Relaxed structures: Fe2CrCSn

In Fe2CrCSn, every Cr atom was replaced by V or W. Each began in the structure of Fe2CrCSn, and the atoms and the lattice relaxed within its symmetry.

Fe2CrCSn (P4/mmm), spin-polarized, relaxed in r2SCAN:
{"group": "P4/mmm", "cell": {"a": 3.902, "c": 4.059}, "sites": [["C", "1b", 0, 0, 0.5], ["Cr", "1a", 0, 0, 0], ["Fe", "2e", 0, 0.5, 0.5], ["Sn", "1c", 0.5, 0.5, 0]]}

Fe2CrCSn (P4/mmm), spin-polarized, relaxed in HSE06 (doubtful):
{"group": "P4/mmm", "cell": {"a": 4.085, "c": 4.232}, "sites": [["C", "1b", 0, 0, 0.5], ["Cr", "1a", 0, 0, 0], ["Fe", "2e", 0, 0.5, 0.5], ["Sn", "1c", 0.5, 0.5, 0]]}

Fe2VCSn (P4/mmm), spin-polarized, not the ground state, relaxed in PBEsol:
{"group": "P4/mmm", "cell": {"a": 3.843, "c": 3.994}, "sites": [["C", "1b", 0, 0, 0.5], ["Fe", "2e", 0, 0.5, 0.5], ["Sn", "1c", 0.5, 0.5, 0], ["V", "1a", 0, 0, 0]]}

Fe2WCSn (P4/mmm), spin-polarized, relaxed in PBEsol:
{"group": "P4/mmm", "cell": {"a": 3.923, "c": 4.101}, "sites": [["C", "1b", 0, 0, 0.5], ["Fe", "2e", 0, 0.5, 0.5], ["Sn", "1c", 0.5, 0.5, 0], ["W", "1a", 0, 0, 0]]}

Fe2WCSn (P4/mmm), spin-polarized, relaxed in HSE06:
{"group": "P4/mmm", "cell": {"a": 4.029, "c": 4.171}, "sites": [["C", "1b", 0, 0, 0.5], ["Fe", "2e", 0, 0.5, 0.5], ["Sn", "1c", 0.5, 0.5, 0], ["W", "1a", 0, 0, 0]]}

Fe2WCSn (P4/mmm), held on the lattice of Fe2CrCSn, spin-polarized, relaxed in r2SCAN:
{"group": "P4/mmm", "cell": {"a": 3.903, "c": 4.059}, "sites": [["C", "1b", 0, 0, 0.5], ["Fe", "2e", 0, 0.5, 0.5], ["Sn", "1c", 0.5, 0.5, 0], ["W", "1a", 0, 0, 0]]}

Fe2WCSn (P4/mmm), held on the lattice of Fe2CrCSn, spin-polarized, relaxed in PBEsol:
{"group": "P4/mmm", "cell": {"a": 3.826, "c": 3.875}, "sites": [["C", "1b", 0, 0, 0.5], ["Fe", "2e", 0, 0.5, 0.5], ["Sn", "1c", 0.5, 0.5, 0], ["W", "1a", 0, 0, 0]]}

Fe2WCSn (P4/mmm), held on the lattice of Fe2CrCSn, spin-polarized, relaxed in HSE06:
{"group": "P4/mmm", "cell": {"a": 4.085, "c": 4.232}, "sites": [["C", "1b", 0, 0, 0.5], ["Fe", "2e", 0, 0.5, 0.5], ["Sn", "1c", 0.5, 0.5, 0], ["W", "1a", 0, 0, 0]]}
